Relaxed structures: SnGe5Si2

One point defect at a time was put into SnGe5Si2: Ge vacancy (next to 3 Ge and 1 Si); Sn vacancy. The perfect cell has 32 atoms. Its lattice was held, and the atoms relaxed.

A neutral Ge vacancy (next to 3 Ge and 1 Si) in SnGe5Si2 (Pmm2), 32-atom cell, relaxed in r2SCAN:
31
Lattice="0 8.089 5.7256 0 -8.089 5.7256 8.0926 0 5.7256" pbc="T T T"
Ge 2.023 -1.968 2.85
Ge 0.008 -1.926 4.296
Ge 4.039 -1.926 4.296
Ge 0.016 1.892 4.277
Ge 4.03 1.892 4.277
Si 0.009 -0.025 5.744
Si 4.038 -0.025 5.744
Sn 0.008 4.1 5.7
Sn 0.086 -4.028 5.879
Sn 3.96 -4.028 5.879
Ge 6.101 -0.037 7.043
Ge 2.023 -0.021 7.146
Si 6.081 -4.039 7.326
Si 6.058 4.05 7.326
Si 2.023 4.066 7.3
Si 2.023 -3.828 7.642
Ge 2.023 -6.09 8.564
Ge 6.061 -1.991 8.587
Ge 2.023 1.995 8.58
Ge 6.061 1.967 8.576
Ge 0.192 -1.933 9.744
Ge 3.854 -1.933 9.744
Ge 0.022 1.914 10.013
Ge 4.024 1.914 10.013
Sn 4.039 -3.989 11.425
Si 0.036 -0.071 11.35
Si 4.01 -0.071 11.35
Ge 2.023 -0.005 12.752
Ge 6.038 -0.037 12.768
Ge 6.078 -1.991 14.313
Ge 6.078 1.967 14.302

A neutral Ge vacancy (next to 3 Ge and 1 Si) in SnGe5Si2 (Pmm2), 32-atom cell, relaxed in PBEsol:
31
Lattice="0 8.0833 5.7192 0 -8.0833 5.7192 8.0876 0 5.7192" pbc="T T T"
Ge 2.022 -1.953 2.842
Ge 0.001 -1.929 4.296
Ge 4.043 -1.929 4.296
Ge 0.026 1.882 4.278
Ge 4.018 1.882 4.278
Si 0.032 -0.034 5.761
Si 4.012 -0.034 5.761
Sn 0.146 -4.019 5.91
Sn 3.897 -4.019 5.91
Ge 6.108 -0.056 7.013
Ge 2.022 -0.154 7.23
Si 6.065 -4.044 7.316
Si 6.066 4.039 7.316
Si 2.022 4.069 7.278
Si 2.022 -3.624 7.804
Ge 2.022 -6.014 8.536
Ge 2.022 1.976 8.539
Ge 6.037 -1.999 8.585
Ge 6.063 1.952 8.566
Ge 0.293 -1.95 9.634
Ge 3.751 -1.95 9.634
Ge 0.035 1.919 10.004
Ge 4.009 1.919 10.004
Si 0.054 -0.1 11.306
Si 3.99 -0.1 11.306
Sn 4.05 -3.967 11.39
Sn 8.081 4.117 11.39
Ge 6.024 -0.056 12.733
Ge 2.022 0.026 12.731
Ge 6.095 -1.999 14.304
Ge 6.068 1.952 14.286

A neutral Sn vacancy in SnGe5Si2 (Pmm2), 32-atom cell, relaxed in r2SCAN:
{"group": "Fmm2", "cell": {"a": 16.178, "b": 16.185, "c": 11.451}, "sites": [["Ge", "8d", 0.1113, 0, 0.8785], ["Ge", "8d", 0.1414, 0, 0.3714], ["Ge", "16e", 0.1254, 0.1217, 0.4977], ["Ge", "16e", 0.1267, 0.1242, 0.0052], ["Ge", "16e", 0.1297, 0.2478, 0.8793], ["Ge", "16e", 0.2463, 0.1247, 0.6331], ["Si", "8b", 0.25, 0.25, 0.2549], ["Si", "8c", 0, 0.0862, 0.608], ["Si", "8c", 0, 0.1352, 0.1172], ["Si", "8d", 0.2356, 0, 0.7511], ["Sn", "4a", 0, 0, 0.2464], ["Sn", "8c", 0, 0.2265, 0.7422]]}

A neutral Sn vacancy in SnGe5Si2 (Pmm2), 32-atom cell, relaxed in PBEsol:
{"group": "Fmm2", "cell": {"a": 16.167, "b": 16.175, "c": 11.438}, "sites": [["Ge", "8d", 0.106, 0, 0.8717], ["Ge", "8d", 0.1414, 0, 0.372], ["Ge", "16e", 0.1245, 0.1216, 0.4994], ["Ge", "16e", 0.1264, 0.1226, 0.0035], ["Ge", "16e", 0.1295, 0.2479, 0.8801], ["Ge", "16e", 0.2468, 0.1243, 0.633], ["Si", "8b", 0.25, 0.25, 0.2547], ["Si", "8c", 0, 0.0839, 0.6127], ["Si", "8c", 0, 0.1352, 0.1167], ["Si", "8d", 0.2349, 0, 0.752], ["Sn", "4a", 0, 0, 0.2468], ["Sn", "8c", 0, 0.2263, 0.7417]]}
